Mg3Hf3NiPd5 (Cmm2)

Mg3Hf3NiPd5 was derived from MgHfPd2 (P4/mmm) by replacing 16.7% of the Pd by Ni in an ordered pattern.

Method
Structure relaxed by r2SCAN in our DFT code. Also run on that structure: optB88-vdW (VASP). Relaxed separately: PBEsol (our DFT code) and the machine-learned potential SevenNet-l3i5.

Computing times, on virtual CPUs of a shared AMD EPYC server
Method | k-points | One run
r2SCAN (our DFT code) | 7×5×7 | 2.7 min on 1 CPU
PBEsol (our DFT code) | 7×5×7 | 2 min on 1 CPU
optB88-vdW (VASP) | 7×5×7 | not given
SevenNet-l3i5 | n/a | under 1 s on 1 CPU
One run is the wall time to compute the 12-atom cell from scratch, at fixed geometry with those k-points, plus any analysis of its bands, orbitals and charges, which differs between methods.

The properties listed below are for a state with no moment on Ni. The density of states is a broadened average over interpolated bands, and can be 20% or more from the value at the Fermi level itself.

Structure
The crystal is orthorhombic, Cmm2 (No. 35), with a = 4.583 Å, b = 13.767 Å, c = 6.487 Å. Its sites are Mg 2a (0, 0, 0.004), 4e (0, 0.3373, 0.001); Ni 2b (0, 1/2, 0.286); Pd 4e (0, 0.1688, 0.250), 2b (0, 1/2, 0.741), 4e (0, 0.1673, 0.743); Hf 2a (0, 0, 0.493), 4e (0, 0.3358, 0.495).

Properties
Property | Method and value
Formation energy (eV/atom) | r2SCAN gives −0.635, PBEsol gives −0.627, SevenNet-l3i5 gives −0.660
Volume per atom (Å³) | r2SCAN gives 17.05, PBEsol gives 16.79, SevenNet-l3i5 gives 17.79
Bulk modulus (GPa) | PBEsol gives 108, SevenNet-l3i5 gives 82
Density of states within 0.4 eV of E_F (states/eV per atom) | r2SCAN gives 0.53, PBEsol gives 0.59, optB88-vdW gives 0.59

It has no band gap in r2SCAN.

Stability
At 0 K, r2SCAN finds no imaginary vibration at the zone centre, though SevenNet-l3i5 finds a vibration that is very soft or unstable.